Relaxed structures: Cd2Zn2S3Se

In Cd2Zn2S3Se, one Zn atom in 8 was replaced by In or Hg. All runs used one cell of 32 atoms, in which the atoms and the lattice relaxed.

Cd2Zn2S3Se (Amm2), relaxed in HSE12:
{"group": "Amm2", "cell": {"a": 4.008, "b": 8.064, "c": 11.529}, "sites": [["Cd", "2a", 0, 0, 0.5003], ["Cd", "2a", 0, 0, 0.9931], ["S", "2b", 0.5, 0, 0.6369], ["S", "4d", 0, 0.2486, 0.3636], ["Se", "2b", 0.5, 0, 0.1372], ["Zn", "4e", 0.5, 0.2427, 0.7527]]}

Cd2Zn2S3Se (Amm2), relaxed in HSE06:
{"group": "Amm2", "cell": {"a": 4.014, "b": 8.077, "c": 11.546}, "sites": [["Cd", "2a", 0, 0, 0.5002], ["Cd", "2a", 0, 0, 0.9931], ["S", "2b", 0.5, 0, 0.637], ["S", "4d", 0, 0.2487, 0.3635], ["Se", "2b", 0.5, 0, 0.1373], ["Zn", "4e", 0.5, 0.2427, 0.7527]]}

In substituting for Zn in Cd2Zn2S3Se (Amm2), 1 in 8, relaxed in r2SCAN:
32
Lattice="0 -8.1064 0.0212 8.0718 4.038 5.7944 -8.0718 -4.0684 5.8156" pbc="T T T"
Cd -0.031 -0.028 0.029
S -0.188 -6.042 1.469
S 0.006 -2.03 1.584
In 2.018 -6.175 2.848
Zn 2.018 -1.984 2.843
Zn -2.062 -6.144 2.89
Zn -1.999 -1.969 2.878
S -1.968 -8.101 4.204
Se -1.976 -4.062 4.198
Se 2.018 -3.954 4.311
S 2.018 -0.169 4.339
Cd -3.999 -8.068 5.751
Cd -4.005 -4.096 5.844
Cd -0.036 -0.052 5.871
Cd 4.072 -0.052 5.871
Cd -0.036 -4.074 5.953
Cd 4.072 -4.074 5.953
S -3.848 -2.004 7.263
S -4.042 -6.099 7.4
S -0.009 -6.115 7.445
S 4.045 1.991 7.423
S 0.022 -2.049 7.458
S 4.014 -2.049 7.458
Zn -2.037 -6.037 8.693
Zn 2.018 -6.042 8.702
Zn -1.974 -2.106 8.685
Zn 2.018 -2.11 8.704
Se -2.06 -8.13 10.014
S -2.068 -4.063 9.998
S 2.018 -4.075 10.024
Se 2.018 -0.016 10.018
Cd -0.037 -4.029 11.545

In substituting for Zn in Cd2Zn2S3Se (Amm2), 1 in 8, relaxed in PBEsol:
32
Lattice="0 -8.0541 0.0171 8.0074 4.0148 5.7474 -8.0074 -4.0393 5.7645" pbc="T T T"
Cd -0.028 -0.032 0.028
S -0.166 -6.011 1.458
S 0.003 -2.022 1.562
In 2.002 -6.109 2.847
Zn 2.002 -1.958 2.8
Zn -2.038 -6.11 2.867
Zn -1.985 -1.955 2.851
S -1.956 -8.053 4.172
Se -1.96 -4.035 4.16
Se 2.002 -3.899 4.286
S 2.002 -0.157 4.295
Cd -3.973 -8.018 5.701
Cd -3.976 -4.071 5.792
Cd -0.036 -0.045 5.818
Cd 4.039 -0.045 5.818
Cd -0.042 -4.044 5.908
Cd 4.046 -4.044 5.908
S -3.838 -1.996 7.206
S -4.006 -6.061 7.326
S -0.008 -6.075 7.374
S 0.015 -2.028 7.388
S 3.989 -2.028 7.388
S 4.012 1.979 7.357
Zn -2.019 -5.994 8.615
Zn 2.002 -5.996 8.622
Zn -1.965 -2.095 8.614
Zn 2.002 -2.097 8.624
Se -2.044 -8.075 9.925
S -2.048 -4.038 9.919
S 2.002 -4.046 9.937
Se 2.002 -0.014 9.927
Cd -0.031 -4.004 11.448

In substituting for Zn in Cd2Zn2S3Se (Amm2), 1 in 8, relaxed in HSE06:
32
Lattice="0 -8.1492 0.0193 8.1089 4.0608 5.8047 -8.1089 -4.0885 5.8239" pbc="T T T"
Cd -0.028 -0.027 0.025
S -0.152 -6.082 1.477
S 0.004 -2.042 1.569
Zn 2.027 -1.985 2.838
Zn -2.059 -6.179 2.897
In 2.027 -6.191 2.883
Zn -2.009 -1.981 2.88
S -1.981 -8.148 4.224
Se -1.986 -4.083 4.213
Se 2.027 -3.963 4.323
S 2.027 -0.154 4.343
Cd -4.022 -8.117 5.762
Cd -4.026 -4.116 5.849
Cd -0.033 -0.051 5.879
Cd 4.088 -0.051 5.879
Cd -0.036 -4.09 5.96
Cd 4.091 -4.09 5.96
S -3.903 -2.022 7.282
S -4.059 -6.13 7.393
S -0.009 -6.144 7.438
S 4.063 2.005 7.419
S 0.013 -2.057 7.458
S 4.041 -2.057 7.458
Zn -2.046 -6.069 8.704
Zn 2.027 -6.072 8.71
Zn -1.996 -2.119 8.701
Zn 2.027 -2.12 8.715
Se -2.068 -8.171 10.037
S -2.073 -4.088 10.029
S 2.027 -4.096 10.047
Se 2.027 -0.014 10.037
Cd -0.033 -4.056 11.567

Hg substituting for Zn in Cd2Zn2S3Se (Amm2), 1 in 8, relaxed in r2SCAN:
32
Lattice="0 -8.0921 0.0064 8.0402 4.0415 5.7796 -8.0402 -4.0506 5.786" pbc="T T T"
Cd -0.025 -0.031 0.038
S -0.154 -6.052 1.467
S 0.008 -2.033 1.579
Zn 2.01 -1.962 2.85
Zn -2.031 -6.133 2.859
Hg 2.01 -6.11 2.857
Zn -1.992 -1.967 2.864
S -1.978 -8.088 4.177
Se -1.976 -4.057 4.172
Se 2.01 -3.92 4.303
S 2.01 -0.125 4.295
Cd -3.996 -8.063 5.74
Cd -3.995 -4.081 5.824
Cd -0.023 -0.025 5.821
Cd 4.043 -0.025 5.821
Cd -0.035 -4.049 5.916
Cd 4.055 -4.049 5.916
S -3.866 -2.011 7.247
S -4.028 -6.084 7.365
S -0.009 -6.092 7.396
S 0.013 -2.021 7.412
S 4.007 -2.021 7.412
S 4.029 2 7.389
Zn -2.028 -6.017 8.65
Zn -1.989 -2.091 8.639
Zn 2.01 -6.017 8.653
Zn 2.01 -2.089 8.66
Se -2.044 -8.107 9.958
S 2.01 -4.054 9.974
S -2.042 -4.046 9.956
Se 2.01 -0.003 9.972
Cd -0.024 -4.022 11.52

Hg substituting for Zn in Cd2Zn2S3Se (Amm2), 1 in 8, relaxed in PBEsol:
32
Lattice="0 -8.0348 0.006 7.9817 4.0131 5.7295 -7.9817 -4.0217 5.7355" pbc="T T T"
Cd -0.025 -0.031 0.038
S -0.145 -6.01 1.454
S 0.007 -2.019 1.562
Zn -2.013 -6.093 2.834
Hg 1.995 -6.07 2.832
Zn -1.978 -1.949 2.837
Zn 1.995 -1.945 2.821
S -1.964 -8.031 4.146
Se -1.96 -4.027 4.136
Se 1.995 -3.893 4.265
S 1.995 -0.12 4.26
Cd -3.967 -8.008 5.692
Cd -3.966 -4.052 5.773
Cd -0.022 -0.024 5.771
Cd 4.013 -0.024 5.771
Cd -0.033 -4.019 5.866
Cd 4.024 -4.019 5.866
S -3.846 -1.997 7.183
S -3.998 -6.041 7.297
S -0.009 -6.049 7.328
S 0.011 -2.004 7.344
S 3.98 -2.004 7.344
S 3.999 1.986 7.322
Zn -2.013 -5.971 8.572
Zn 1.995 -5.97 8.576
Zn -1.978 -2.08 8.564
Zn 1.995 -2.077 8.585
Se -2.031 -8.049 9.871
S -2.027 -4.018 9.876
S 1.995 -4.024 9.893
Se 1.995 -0.003 9.885
Cd -0.024 -3.994 11.422

Hg substituting for Zn in Cd2Zn2S3Se (Amm2), 1 in 8, relaxed in HSE12:
32
Lattice="0 -8.1125 0.0052 8.0668 4.0525 5.7797 -8.0668 -4.06 5.7849" pbc="T T T"
Cd -0.023 -0.025 0.038
S -0.133 -6.071 1.47
S 0.007 -2.037 1.565
Zn 2.017 -1.966 2.848
Zn -2.032 -6.148 2.859
Hg 2.017 -6.125 2.867
Zn -2 -1.972 2.862
S -1.988 -8.109 4.191
Se -1.986 -4.065 4.182
Se 2.017 -3.939 4.302
S 2.017 -0.113 4.297
Cd -4.011 -8.09 5.744
Cd -4.011 -4.085 5.823
Cd -0.02 -0.023 5.818
Cd 4.053 -0.023 5.818
Cd -0.031 -4.057 5.908
Cd 4.064 -4.057 5.908
S -3.9 -2.018 7.25
S -4.04 -6.097 7.35
S -0.008 -6.104 7.38
S 0.009 -2.025 7.397
S 4.024 -2.025 7.397
S 4.041 2.008 7.375
Zn -2.034 -6.032 8.647
Zn -2.001 -2.095 8.639
Zn 2.017 -6.031 8.65
Zn 2.017 -2.094 8.658
Se -2.048 -8.125 9.967
S -2.046 -4.057 9.971
S 2.017 -4.063 9.986
Se 2.017 -0.003 9.979
Cd -0.023 -4.037 11.524

Hg substituting for Zn in Cd2Zn2S3Se (Amm2), 1 in 8, relaxed in HSE06:
32
Lattice="0 -8.1263 0.0053 8.0798 4.0594 5.7888 -8.0798 -4.0669 5.794" pbc="T T T"
Cd -0.023 -0.026 0.038
S -0.134 -6.081 1.473
S 0.007 -2.04 1.568
Zn -2.036 -6.158 2.864
Hg 2.02 -6.135 2.872
Zn -2.003 -1.975 2.867
Zn 2.02 -1.969 2.852
S -1.991 -8.123 4.197
Se -1.989 -4.072 4.188
Se 2.02 -3.945 4.308
S 2.02 -0.114 4.304
Cd -4.017 -8.104 5.753
Cd -4.017 -4.092 5.832
Cd -0.02 -0.023 5.828
Cd 4.06 -0.023 5.828
Cd -0.031 -4.064 5.918
Cd 4.071 -4.064 5.918
S -3.905 -2.022 7.261
S -4.047 -6.107 7.363
S -0.008 -6.114 7.392
S 0.01 -2.029 7.409
S 4.03 -2.029 7.409
S 4.048 2.012 7.387
Zn -2.037 -6.042 8.661
Zn 2.02 -6.041 8.664
Zn -2.004 -2.099 8.652
Zn 2.02 -2.098 8.672
Se -2.051 -8.139 9.982
S -2.049 -4.064 9.986
S 2.02 -4.07 10.001
Se 2.02 -0.003 9.994
Cd -0.023 -4.044 11.542
